Relaxed structures: Fe2PtNi9

In Fe2PtNi9, every Ni atom was replaced by Mn, Co or Pd. Each began in the structure of Fe2PtNi9, and the atoms and the lattice relaxed within its symmetry.

Fe2PtNi9 (P4/mmm), spin-polarized, relaxed in LDA (VASP):
{"group": "P4/mmm", "cell": {"a": 3.498, "c": 10.423}, "sites": [["Fe", "2g", 0, 0, 0.3365], ["Ni", "1c", 0.5, 0.5, 0], ["Ni", "2e", 0, 0.5, 0.5], ["Ni", "2h", 0.5, 0.5, 0.3381], ["Ni", "4i", 0, 0.5, 0.1773], ["Pt", "1a", 0, 0, 0]]}

Fe2PtPd9 (P4/mmm), spin-polarized, relaxed in LDA (VASP):
{"group": "P4/mmm", "cell": {"a": 3.814, "c": 11.426}, "sites": [["Fe", "2g", 0, 0, 0.333], ["Pd", "1c", 0.5, 0.5, 0], ["Pd", "2e", 0, 0.5, 0.5], ["Pd", "2h", 0.5, 0.5, 0.3368], ["Pd", "4i", 0, 0.5, 0.1743], ["Pt", "1a", 0, 0, 0]]}

Fe2PtMn9 (P4/mmm), held on the lattice of Fe2PtNi9, relaxed in LDA (VASP) (doubtful):
{"group": "P4/mmm", "cell": {"a": 3.498, "c": 10.423}, "sites": [["Fe", "2g", 0, 0, 0.3364], ["Mn", "1c", 0.5, 0.5, 0], ["Mn", "2e", 0, 0.5, 0.5], ["Mn", "2h", 0.5, 0.5, 0.3376], ["Mn", "4i", 0, 0.5, 0.1782], ["Pt", "1a", 0, 0, 0]]}
